Computed properties of KNaZn2F6 (Fm-3m)

This crystal was modelled from KCoF3 (Pm-3m) by replacing Co by Zn, then replacing 50% of the K by Na in an ordered pattern.

The geometry is from PBE (VASP, 520 eV cutoff) under symmetry constraints. Single-point runs followed with the hybrid PBE0@PBE (GPAW). Values from the machine-learned potential SevenNet-l3i5 and SCAN (GPAW) follow a separate relaxation.

Computing times, on virtual CPUs of a shared server
Method | k-points | One run
PBE (VASP) | 6×6×6 | not given
SCAN (GPAW) | 6×6×6 | 3.5 min on 4 CPUs
PBE0@PBE (GPAW) | 3×3×3 | 2.6 min on 2 CPUs
SevenNet-l3i5 | n/a | under 1 s on 1 CPU
One run is the wall time to compute the 10-atom cell from scratch, at fixed geometry with those k-points, plus any analysis of its bands, orbitals and charges, which differs between methods.

A machine-learned potential finds that this structure, once disturbed, distorts and gains at least 19 meV per atom.

Property | PBE | PBE0@PBE | SevenNet-l3i5 | SCAN
Band gap (eV) | 3.43 | 6.75 | n/a | 4.17
Formation energy (eV/atom) | −2.487 | n/a | −2.541 | −2.728
Volume per atom (Å³) | 13.75 | n/a | 13.71 | 12.86
Bulk modulus (GPa) | 72 | n/a | 73 | n/a
Harmonic-mean electron mass (m_e) | 0.449 | n/a | n/a | 0.468
Mean electronic permittivity | 2.29 | n/a | n/a | n/a

In PBE the gap is direct in this ordered cell; the valence edge is mainly F p and Zn d; the conduction edge is mainly Zn s and F s.

At 0 K, PBE finds it unstable, with imaginary vibration at the zone centre (down to 102i cm⁻¹).

The crystal is cubic (Fm-3m). Its primitive cell in extended XYZ format, in Å:
10
Lattice="-4.0963 4.0963 0 -4.0963 -4.0963 0 4.0963 0 4.0963" pbc="T T T"
F -2.048 -2.048 0
F -2.048 2.048 0
F 2.048 0 2.048
F -2.048 0 2.048
F 0 2.048 2.048
F 0 -2.048 2.048
Na 0 0 0
K -4.096 0 0
Zn -2.048 -2.048 2.048
Zn -2.048 2.048 2.048

Zn has 6 F at 2.05 Å.